Tetragonal HfPbGe2 from first principles

HfPbGe2 was derived from SnSiGe2 (P-4m2; itself made from SiGe by substitution) by replacing Si by Pb, then replacing Sn by Hf.

How was it computed?
The geometry is from PBEsol (VASP, 500 eV cutoff) under symmetry constraints. Single-point runs followed with rSCAN (VASP). Values from the machine-learned potential PET-OMAD-S follow a separate relaxation.

Computing times, on virtual CPUs of a shared server
Method | k-points | One run
PBEsol (VASP) | 8×8×6 | 71 s on 1 CPU
rSCAN (VASP) | 8×8×6 | 2.1 min on 1 CPU
PET-OMAD-S | n/a | under 1 s on 1 CPU
One run is the wall time to compute the 4-atom cell from scratch, at fixed geometry with those k-points, plus any analysis of its bands, orbitals and charges, which differs between methods.

A machine-learned potential finds that this structure, once disturbed, distorts and gains at least 445 meV per atom. The density of states is a broadened average over interpolated bands, and can be 20% or more from the value at the Fermi level itself. The orbitals' densities at the program's own Fermi level add up to more than the PBEsol density of states. Two such values in three are over 10% too low, and some by half. The Fermi velocity is from interpolated bands, which at times puts it 10 to 20% too low.

Where are the atoms?
data_HfPbGe2
_symmetry_space_group_name_H-M 'P-4m2'
_symmetry_Int_Tables_number 115
_cell_length_a 4.425
_cell_length_b 4.425
_cell_length_c 6.091
_cell_angle_alpha 90
_cell_angle_beta 90
_cell_angle_gamma 90
loop_
_atom_site_label
_atom_site_fract_x
_atom_site_fract_y
_atom_site_fract_z
Pb1 0 0 0
Ge1 0.5 0 0.2689
Hf1 0.5 0.5 0.5

What does the calculation predict?
Property | Method and value
Formation energy (eV/atom) | PBEsol gives 0.439, PET-OMAD-S gives 0.413
Volume per atom (Å³) | PBEsol gives 29.81, PET-OMAD-S gives 29.84
Density of states at E_F (states/eV per atom) | PBEsol gives 0.26, rSCAN gives 0.16
Mean Fermi velocity (10⁵ m/s) | PBEsol gives 3.8, rSCAN gives 4.1

It has no band gap in PBEsol, and the states at the Fermi level are mainly Ge p and Hf d.

What is known of its stability?
At 0 K, PET-OMAD-S finds a vibration that is very soft or unstable. In PBEsol it is unstable against its elements.